Relaxed structures: Cd2HgF6

Films of Cd2HgF6 with (100) faces were cut to different thicknesses. Each has the bulk's composition, and bare surfaces. Indices refer to the conventional cell of the ordered crystal (Immm). On the cubic axes of the simpler crystal in which Cd and Hg aren't told apart, (100) is of the type {110}. The in-plane lattice was held at the bulk's, and all atoms relaxed.

Cd2HgF6 (Immm), relaxed in PBEsol (Quantum ESPRESSO):
{"group": "Immm", "cell": {"a": 3.848, "b": 5.451, "c": 11.544}, "sites": [["Cd", "4i", 0, 0, 0.1677], ["F", "4g", 0, 0.2415, 0], ["F", "8l", 0, 0.2542, 0.3303], ["Hg", "2c", 0, 0, 0.5]]}

The (100) surface of Cd2HgF6 (Immm), 3.8 Å film, relaxed in PBEsol (Quantum ESPRESSO):
18
Lattice="11.5444 0 0 0 5.4511 0 0 0 14.9249" pbc="T T F"
F 1.974 1.458 6.411
F 5.772 1.48 6.45
F 9.571 1.458 6.411
F 1.974 3.993 6.411
F 5.772 3.971 6.45
F 9.571 3.993 6.411
Hg 0 2.726 6.698
Cd 3.869 2.726 6.827
Cd 7.675 2.726 6.827
Cd 1.903 0 8.098
Cd 9.642 0 8.098
Hg 5.772 0 8.227
F 0 1.245 8.475
F 3.799 1.268 8.514
F 7.746 1.268 8.514
F 0 4.206 8.475
F 3.799 4.183 8.514
F 7.746 4.183 8.514

The (100) surface of Cd2HgF6 (Immm), 5.8 Å film, relaxed in PBEsol (Quantum ESPRESSO):
27
Lattice="11.5444 0 0 0 5.4511 0 0 0 16.8499" pbc="T T F"
F 1.951 1.436 6.476
F 9.593 1.436 6.476
F 5.772 1.459 6.48
Hg 0 2.726 6.544
F 1.951 4.015 6.476
F 5.772 3.992 6.48
F 9.593 4.015 6.476
Cd 3.849 2.726 6.635
Cd 7.696 2.726 6.635
Cd 1.9 0 8.425
Hg 5.772 0 8.425
Cd 9.645 0 8.425
F 0 1.281 8.425
F 3.796 1.338 8.425
F 7.749 1.338 8.425
F 3.796 4.113 8.425
F 7.749 4.113 8.425
F 0 4.17 8.425
Cd 3.849 2.726 10.215
Cd 7.696 2.726 10.215
Hg 0 2.726 10.306
F 1.951 1.436 10.374
F 9.593 1.436 10.374
F 5.772 1.459 10.37
F 1.951 4.015 10.374
F 5.772 3.992 10.37
F 9.593 4.015 10.374

The (100) surface of Cd2HgF6 (Immm), 7.7 Å film, relaxed in PBEsol (Quantum ESPRESSO):
36
Lattice="11.5444 0 0 0 5.4511 0 0 0 18.7748" pbc="T T F"
F 5.772 1.463 6.438
F 5.772 3.988 6.438
F 1.957 1.437 6.466
F 9.587 1.437 6.466
F 1.957 4.014 6.466
F 9.587 4.014 6.466
Hg 0 2.726 6.607
Cd 3.859 2.726 6.702
Cd 7.685 2.726 6.702
Cd 1.918 0 8.295
Hg 5.772 0 8.299
Cd 9.626 0 8.295
F 0 1.298 8.47
F 3.813 1.356 8.477
F 7.732 1.356 8.477
F 3.813 4.095 8.477
F 7.732 4.095 8.477
F 0 4.153 8.47
F 1.96 1.37 10.298
F 5.772 1.428 10.305
F 9.585 1.37 10.298
F 5.772 4.023 10.305
F 1.96 4.081 10.298
F 9.585 4.081 10.298
Hg 0 2.726 10.476
Cd 3.854 2.726 10.48
Cd 7.691 2.726 10.48
Cd 1.913 0 12.072
Cd 9.631 0 12.072
Hg 5.772 0 12.168
F 0 1.263 12.337
F 3.815 1.289 12.309
F 7.729 1.289 12.309
F 0 4.188 12.337
F 3.815 4.162 12.309
F 7.729 4.162 12.309
